Relaxed structures: Zr4NiSi4

In Zr4NiSi4, every Ni atom was replaced by Co, Ru, Pd or Pt. Each began in the structure of Zr4NiSi4, and the atoms and the lattice relaxed within its symmetry.

Zr4NiSi4 (C2/m), relaxed in PBEsol (Quantum ESPRESSO):
{"group": "C2/m", "cell": {"a": 9.785, "b": 3.706, "c": 8.581, "beta": 108.8}, "sites": [["Ni", "2a", 0, 0, 0], ["Si", "4i", 0.033, 0.5, 0.8572], ["Si", "4i", 0.1114, 0.5, 0.6151], ["Zr", "4i", 0.1097, 0, 0.3801], ["Zr", "4i", 0.2439, 0, 0.8449]]}

Zr4CoSi4 (C2/m), relaxed in PBEsol (Quantum ESPRESSO):
{"group": "C2/m", "cell": {"a": 9.784, "b": 3.698, "c": 8.544, "beta": 108.56}, "sites": [["Co", "2a", 0, 0, 0], ["Si", "4i", 0.0322, 0.5, 0.8603], ["Si", "4i", 0.1105, 0.5, 0.6158], ["Zr", "4i", 0.1101, 0, 0.3807], ["Zr", "4i", 0.2443, 0, 0.8463]]}

Zr4RuSi4 (C2/m), relaxed in PBEsol (Quantum ESPRESSO):
{"group": "C2/m", "cell": {"a": 9.806, "b": 3.78, "c": 8.654, "beta": 109.44}, "sites": [["Ru", "2a", 0, 0, 0], ["Si", "4i", 0.035, 0.5, 0.8508], ["Si", "4i", 0.1121, 0.5, 0.6141], ["Zr", "4i", 0.1104, 0, 0.3849], ["Zr", "4i", 0.2465, 0, 0.8447]]}

Zr4PdSi4 (C2/m), relaxed in PBEsol (Quantum ESPRESSO):
{"group": "C2/m", "cell": {"a": 9.823, "b": 3.782, "c": 8.715, "beta": 109.67}, "sites": [["Pd", "2a", 0, 0, 0], ["Si", "4i", 0.0373, 0.5, 0.8469], ["Si", "4i", 0.1139, 0.5, 0.6133], ["Zr", "4i", 0.1083, 0, 0.383], ["Zr", "4i", 0.2447, 0, 0.8413]]}

Zr4PtSi4 (C2/m), relaxed in PBEsol (Quantum ESPRESSO):
{"group": "C2/m", "cell": {"a": 9.829, "b": 3.778, "c": 8.694, "beta": 109.48}, "sites": [["Pt", "2a", 0, 0, 0], ["Si", "4i", 0.0367, 0.5, 0.8464], ["Si", "4i", 0.1136, 0.5, 0.6132], ["Zr", "4i", 0.1089, 0, 0.3829], ["Zr", "4i", 0.2449, 0, 0.8427]]}
